MgHg4S3Te2 (R3m)

MgHg4S3Te2 was built from MgZn4S3Te2 (R3m; itself made from ZnS by substitution) by replacing Zn by Hg.

How was it computed?
We optimised the atoms and lattice with plane-wave r2SCAN in our DFT code, keeping the symmetry. For comparison we relaxed it with PBEsol (our DFT code), the machine-learned potential MACE-MPA-0 and the hybrid HSEsol (our DFT code).

Computing times, on virtual CPUs of a shared AMD EPYC server
Method | k-points | One run
r2SCAN (our DFT code) | 7×7×7 | 3.3 min on 1 CPU
PBEsol (our DFT code) | 7×7×7 | 2.2 min on 1 CPU
r2SCAN+SOC (our DFT code) | 7×7×7 | 2 min on 4 CPUs
mTASK (VASP) | 7×7×7 | not given
HSE06 (our DFT code) | 7×7×7 | 67 s on 16 CPUs
HSEsol (our DFT code) | 7×7×7 | 91 s on 16 CPUs
MACE-MPA-0 | n/a | under 1 s on 1 CPU
One run is the wall time to compute the 10-atom cell from scratch, at fixed geometry with those k-points, plus any analysis of its bands, orbitals and charges, which differs between methods.

The formation energy's elemental references include the S8 molecule. HSEsol is HSE06's screened hybrid on PBEsol in place of PBE.

Where are the atoms?
The crystal is trigonal (R3m). Its primitive cell in POSCAR format:
MgHg4S3Te2
1.0
-4.3535 0 0
2.1767 -3.7702 0
2.1767 1.2567 17.8386
Mg S Hg Te
1 3 4 2
Direct
0.7322 0.8661 0.5983
0.6438 0.3219 0.9657
0.5581 0.779 0.3371
0.101 0.0505 0.1515
0.5489 0.2744 0.8233
0.9198 0.4599 0.3797
0.4617 0.7308 0.1925
0.0048 0.0024 0.0072
0.837 0.9185 0.7555
0.0262 0.5131 0.5393

Mg has 4 Te at 2.72 to 2.80 Å.

What does the calculation predict?
Property | r2SCAN | PBEsol | MACE-MPA-0 | HSEsol
Formation energy (eV/atom) | −0.348 | −0.274 | −0.267 | n/a
Volume per atom (Å³) | 29.28 | 28.54 | 30.61 | 28.17
Bulk modulus (GPa) | n/a | n/a | 40 | n/a
Highest TO phonon at Γ (cm⁻¹) | 282 | 281 | 257 | n/a

It has no band gap in r2SCAN. It has none in HSE06 or HSEsol either.

What is known of its stability?
At 0 K, r2SCAN finds no imaginary vibration at the zone centre.